Relaxed structures: AgZn2GaO4

A uniaxial stress strained AgZn2GaO4 along [001]. Positive strain is tensile. Indices refer to the conventional cell of the ordered crystal (P2/m). The atoms and the rest of the lattice relaxed, so that the only stress is the imposed one.

AgZn2GaO4 (P2/m), -1.2% uniaxial strain along [001], relaxed in PBEsol (VASP):
{"group": "P2/m", "cell": {"a": 5.405, "b": 2.961, "c": 6.168, "beta": 114.28}, "sites": [["Ag", "1d", 0.5, 0, 0], ["Ga", "1h", 0.5, 0.5, 0.5], ["O", "2m", 0.3494, 0, 0.6382], ["O", "2n", 0.128, 0.5, 0.2425], ["Zn", "1a", 0, 0, 0], ["Zn", "1f", 0, 0.5, 0.5]]}

AgZn2GaO4 (P2/m), +1.2% uniaxial strain along [001], relaxed in PBEsol (VASP):
{"group": "P2/m", "cell": {"a": 5.405, "b": 2.956, "c": 6.199, "beta": 114.44}, "sites": [["Ag", "1e", 0.5, 0.5, 0], ["Ga", "1c", 0, 0, 0.5], ["O", "2m", 0.1262, 0, 0.2429], ["O", "2n", 0.2832, 0.5, 0.6397], ["Zn", "1b", 0, 0.5, 0], ["Zn", "1g", 0.5, 0, 0.5]]}

AgZn2GaO4 (P2/m), +2.4% uniaxial strain along [001], relaxed in PBEsol (VASP):
{"group": "P2/m", "cell": {"a": 5.404, "b": 2.953, "c": 6.143, "beta": 113.11}, "sites": [["Ag", "1e", 0.5, 0.5, 0], ["Ga", "1c", 0, 0, 0.5], ["O", "2m", 0.1314, 0, 0.2426], ["O", "2n", 0.2807, 0.5, 0.6404], ["Zn", "1b", 0, 0.5, 0], ["Zn", "1g", 0.5, 0, 0.5]]}

AgZn2GaO4 (P2/m), +2.4% uniaxial strain along [001], other dimensions held, relaxed in PBEsol (VASP):
{"group": "P2/m", "cell": {"a": 5.43, "b": 2.958, "c": 6.315, "beta": 114.54}, "sites": [["Ag", "1e", 0.5, 0.5, 0], ["Ga", "1c", 0, 0, 0.5], ["O", "2m", 0.1253, 0, 0.2435], ["O", "2n", 0.284, 0.5, 0.6409], ["Zn", "1b", 0, 0.5, 0], ["Zn", "1g", 0.5, 0, 0.5]]}
